Relaxed structures: HfGeSiN4

One point defect at a time was put into HfGeSiN4: N vacancy (site 6 of 6); Si vacancy (4-fold site); Ge-on-Si antisite (3-fold site). The perfect cell has 28 atoms. Its lattice was held, and the atoms relaxed.

HfGeSiN4 (Cm), relaxed in r2SCAN:
{"group": "Cm", "cell": {"a": 10.024, "b": 5.952, "c": 6.119, "beta": 122.62}, "sites": [["Ge", "4b", 0.3751, 0.2464, 0.8754], ["Hf", "2a", 0.1281, 0, 0.3677], ["Hf", "2a", 0.4995, 0, 0.4801], ["N", "2a", 0.3433, 0, 0.0626], ["N", "2a", 0.3723, 0.5, 0.1219], ["N", "2a", 0.3786, 0, 0.6536], ["N", "2a", 0.4116, 0.5, 0.7143], ["N", "4b", 0.1227, 0.2591, 0.1292], ["N", "4b", 0.1369, 0.2276, 0.6594], ["Si", "2a", 0.1239, 0, 0.8469], ["Si", "2a", 0.2234, 0.5, 0.175]]}

HfGeSiN4 (Cm), relaxed in PBEsol:
{"group": "Cm", "cell": {"a": 10.152, "b": 5.914, "c": 6.022, "beta": 123.68}, "sites": [["Ge", "4b", 0.1289, 0.2532, 0.1289], ["Hf", "2a", 0.0022, 0.5, 0.5106], ["Hf", "2a", 0.3756, 0.5, 0.6365], ["N", "2a", 0.1001, 0, 0.3181], ["N", "2a", 0.1254, 0.5, 0.3458], ["N", "2a", 0.1279, 0, 0.8817], ["N", "2a", 0.1512, 0.5, 0.9302], ["N", "4b", 0.3643, 0.2733, 0.3417], ["N", "4b", 0.3727, 0.2471, 0.8789], ["Si", "2a", 0.262, 0, 0.7895], ["Si", "2a", 0.3738, 0.5, 0.1388]]}

A neutral N vacancy (site 6 of 6) in HfGeSiN4 (Cm), 28-atom cell, relaxed in r2SCAN:
27
Lattice="0 -5.952 0 -5.43 2.976 0.1253 -3.3813 0 -9.4361" pbc="T T T"
N -5.23 0 -8.868
N -8.184 -1.446 -8.759
N -8.184 1.446 -8.759
N -5.358 -2.976 -8.744
Si -7.35 0 -8.237
Si -3.902 0 -7.682
Hf -5.33 -2.976 -6.736
N -6.946 0 -6.609
N -4.115 -4.63 -6.529
N -4.115 -1.322 -6.529
Ge -2.416 -4.552 -5.518
Ge -2.416 -1.399 -5.518
Hf -5.374 0 -5.129
N -2.233 -2.976 -4.375
N -3.004 0 -4.339
N -5.229 -1.53 -3.796
N -5.229 1.53 -3.796
Si -5.528 -2.976 -3.116
Si -2.084 -2.976 -2.653
Hf -3.928 0 -2.526
N -2.796 -4.329 -1.785
N -2.796 -1.622 -1.785
N -5.989 0 -1.573
N -5.754 -2.976 -1.439
Ge -1.132 -4.455 -0.576
Ge -1.132 -1.497 -0.576
Hf -3.792 -2.976 -0.342

A neutral N vacancy (site 6 of 6) in HfGeSiN4 (Cm), 28-atom cell, relaxed in PBEsol:
27
Lattice="0 -5.9137 0 -5.303 2.9569 0.0564 -3.4248 0 -9.5568" pbc="T T T"
N -5.283 0 -8.971
N -5.345 -2.957 -8.907
N -8.101 -1.458 -8.901
N -8.101 1.458 -8.901
Si -7.208 0 -8.405
Si -3.861 0 -7.812
Hf -5.337 -2.957 -6.902
N -6.896 0 -6.74
N -4.137 -4.594 -6.635
N -4.137 -1.319 -6.635
Ge -2.44 -4.505 -5.635
Ge -2.44 -1.409 -5.635
Hf -5.325 0 -5.225
N -2.252 -2.957 -4.452
N -3.01 0 -4.459
N -5.213 -1.492 -3.846
N -5.213 1.492 -3.846
Si -5.493 -2.957 -3.186
Si -1.98 -2.957 -2.733
Hf -3.845 0 -2.615
N -2.723 -4.31 -1.858
N -2.723 -1.603 -1.858
N -5.805 0 -1.631
N -5.627 -2.957 -1.49
Ge -1.107 -4.415 -0.567
Ge -1.107 -1.498 -0.567
Hf -3.704 -2.957 -0.449

A neutral Si vacancy (4-fold site) in HfGeSiN4 (Cm), 28-atom cell, spin-polarized, relaxed in r2SCAN:
27
Lattice="0 -5.952 0 -5.43 2.976 0.1253 -3.3813 0 -9.4361" pbc="T T T"
N -7.928 -1.345 -8.988
N -5.355 0 -9.049
N -7.928 1.345 -8.988
N -5.137 -2.976 -8.933
Si -7.113 0 -8.289
Hf -5.222 -2.976 -6.93
N -6.893 0 -6.595
N -4.145 -4.492 -6.295
N -4.145 -1.46 -6.295
N -7.154 -2.976 -6.102
Ge -2.585 -4.533 -5.276
Ge -2.585 -1.419 -5.276
Hf -5.281 0 -5.299
N -2.855 -2.976 -4.252
N -3.329 0 -4.129
N -6.174 -1.493 -3.945
N -6.174 1.493 -3.945
Si -5.981 -2.976 -3.176
Si -1.785 -2.976 -2.822
Hf -3.69 0 -2.142
N -2.556 -4.295 -1.841
N -2.556 -1.657 -1.841
N -5.768 0 -1.644
N -5.617 -2.976 -1.522
Ge -0.917 -4.427 -0.522
Hf -3.654 -2.976 -0.457
Ge -0.917 -1.525 -0.522

A neutral Si vacancy (4-fold site) in HfGeSiN4 (Cm), 28-atom cell, spin-polarized, relaxed in PBEsol (doubtful):
27
Lattice="0 -5.9137 0 -5.303 2.9569 0.0564 -3.4248 0 -9.5568" pbc="T T T"
N -5.368 0 -9.383
N -7.849 -1.289 -9.28
N -7.849 1.289 -9.28
N -5.137 -2.957 -9.076
Si -6.982 0 -8.513
Hf -5.193 -2.957 -7.049
N -6.773 0 -6.831
N -4.097 -4.43 -6.353
N -4.097 -1.484 -6.353
N -7.058 -2.957 -6.098
Hf -5.257 0 -5.498
Ge -2.678 -4.54 -5.132
Ge -2.678 -1.373 -5.132
N -3.201 -2.957 -4.136
N -6.194 -1.44 -4.049
N -3.474 0 -4.039
N -6.194 1.44 -4.049
Si -5.497 -2.957 -3.461
Si -1.705 -2.957 -2.97
N -2.475 -4.21 -1.916
N -2.475 -1.704 -1.916
Hf -3.557 0 -1.949
N -5.62 0 -1.77
N -5.402 -2.957 -1.74
Ge -0.916 -4.415 -0.601
Ge -0.916 -1.498 -0.601
Hf -3.563 -2.957 -0.513

A neutral Ge-on-Si antisite (3-fold site) in HfGeSiN4 (Cm), 28-atom cell, relaxed in r2SCAN:
28
Lattice="0 -5.952 0 -5.43 2.976 0.1253 -3.3813 0 -9.4361" pbc="T T T"
N -5.141 -2.976 -8.901
N -4.901 0 -8.861
N -8.031 -1.53 -8.755
N -8.031 1.53 -8.755
Ge -7.209 0 -8.127
Si -3.472 0 -7.574
Hf -5.279 -2.976 -6.909
N -4.161 -4.608 -6.498
N -4.161 -1.344 -6.498
N -7.363 -2.976 -6.373
N -7.066 0 -6.323
Ge -2.549 -4.472 -5.319
Ge -2.549 -1.48 -5.319
Hf -5.259 0 -5.163
N -3.036 -2.976 -4.177
N -3.341 0 -4.205
N -6.191 -1.521 -4.02
N -6.191 1.521 -4.02
Si -5.754 -2.976 -3.295
Si -1.823 -2.976 -2.834
Hf -3.654 0 -2.253
N -2.53 -4.335 -1.792
N -2.53 -1.617 -1.792
N -5.483 -2.976 -1.627
N -5.739 0 -1.631
Ge -0.924 -4.44 -0.565
Ge -0.924 -1.512 -0.565
Hf -3.63 -2.976 -0.497

A neutral Ge-on-Si antisite (3-fold site) in HfGeSiN4 (Cm), 28-atom cell, relaxed in PBEsol:
28
Lattice="0 -5.9137 0 -5.303 2.9569 0.0564 -3.4248 0 -9.5568" pbc="T T T"
N -5.128 -2.957 -9.075
N -4.981 0 -8.976
N -7.957 -1.541 -8.884
N -7.957 1.541 -8.884
Ge -7.072 0 -8.29
Si -3.465 0 -7.701
Hf -5.244 -2.957 -7.096
N -4.178 -4.581 -6.605
N -4.178 -1.333 -6.605
N -7.261 -2.957 -6.513
N -7.031 0 -6.44
Ge -2.602 -4.446 -5.394
Ge -2.602 -1.468 -5.394
Hf -5.249 0 -5.277
N -3.347 0 -4.312
N -3.194 -2.957 -4.186
N -6.127 -1.487 -4.073
N -6.127 1.487 -4.073
Si -5.448 -2.957 -3.45
Si -1.762 -2.957 -2.914
Hf -3.556 0 -2.351
N -2.476 -4.306 -1.838
N -2.476 -1.607 -1.838
N -5.345 -2.957 -1.724
N -5.57 0 -1.713
Ge -0.903 -4.415 -0.599
Hf -3.556 -2.957 -0.563
Ge -0.903 -1.499 -0.599
